Relaxed structures: RbReO4

Biaxial strain was applied to RbReO4 in the (100) plane. Positive strain is tensile. Indices refer to the conventional cell of the ordered crystal (I41/a). The atoms and the rest of the lattice relaxed, so that the only stress is the imposed one.

RbReO4 (I41/a), +1% biaxial strain in the (100) plane, relaxed in r2SCAN:
{"group": "C2/c", "cell": {"a": 8.308, "b": 13.108, "c": 5.829, "beta": 134.28}, "sites": [["O", "8f", 0.1156, 0.2996, 0.1523], ["O", "8f", 0.2092, 0.4505, 0.576], ["Rb", "4e", 0, 0.1244, 0.75], ["Re", "4e", 0, 0.3752, 0.25]]}

RbReO4 (I41/a), +1% biaxial strain in the (100) plane, relaxed in PBEsol:
{"group": "C2/c", "cell": {"a": 8.302, "b": 13.111, "c": 5.824, "beta": 134.31}, "sites": [["O", "8f", 0.1156, 0.2996, 0.1514], ["O", "8f", 0.2104, 0.4509, 0.5773], ["Rb", "4e", 0, 0.1247, 0.75], ["Re", "4e", 0, 0.3755, 0.25]]}

RbReO4 (I41/a), +2% biaxial strain in the (100) plane, relaxed in r2SCAN:
{"group": "C2/c", "cell": {"a": 8.286, "b": 13.238, "c": 5.767, "beta": 133.53}, "sites": [["O", "8f", 0.1135, 0.3003, 0.1472], ["O", "8f", 0.2081, 0.4499, 0.5738], ["Rb", "4e", 0, 0.124, 0.75], ["Re", "4e", 0, 0.3754, 0.25]]}

RbReO4 (I41/a), +2% biaxial strain in the (100) plane, relaxed in PBEsol:
{"group": "C2/c", "cell": {"a": 8.287, "b": 13.241, "c": 5.768, "beta": 133.62}, "sites": [["O", "8f", 0.1137, 0.3006, 0.1467], ["O", "8f", 0.2092, 0.4504, 0.5753], ["Rb", "4e", 0, 0.1246, 0.75], ["Re", "4e", 0, 0.3758, 0.25]]}

RbReO4 (I41/a), +3% biaxial strain in the (100) plane, relaxed in r2SCAN:
{"group": "C2/c", "cell": {"a": 8.265, "b": 13.368, "c": 5.706, "beta": 132.79}, "sites": [["O", "8f", 0.1117, 0.301, 0.1423], ["O", "8f", 0.2069, 0.4492, 0.5716], ["Rb", "4e", 0, 0.1237, 0.75], ["Re", "4e", 0, 0.3755, 0.25]]}

RbReO4 (I41/a), +3% biaxial strain in the (100) plane, relaxed in PBEsol:
{"group": "C2/c", "cell": {"a": 8.275, "b": 13.37, "c": 5.713, "beta": 132.93}, "sites": [["O", "8f", 0.1119, 0.3014, 0.1423], ["O", "8f", 0.2079, 0.4498, 0.5734], ["Rb", "4e", 0, 0.1246, 0.75], ["Re", "4e", 0, 0.3761, 0.25]]}

RbReO4 (I41/a), +3% biaxial strain in the (100) plane, other dimensions held, relaxed in r2SCAN:
{"group": "C2/c", "cell": {"a": 8.455, "b": 13.368, "c": 5.89, "beta": 134.15}, "sites": [["O", "8f", 0.1097, 0.1987, 0.5724], ["O", "8f", 0.2074, 0.0505, 0.3446], ["Rb", "4e", 0, 0.3753, 0.75], ["Re", "4e", 0, 0.1244, 0.25]]}

RbReO4 (I41/a), +3% biaxial strain in the (100) plane, other dimensions held, relaxed in PBEsol:
{"group": "C2/c", "cell": {"a": 8.445, "b": 13.37, "c": 5.882, "beta": 134.15}, "sites": [["O", "8f", 0.1097, 0.1988, 0.5734], ["O", "8f", 0.2085, 0.0504, 0.3457], ["Rb", "4e", 0, 0.375, 0.75], ["Re", "4e", 0, 0.1244, 0.25]]}
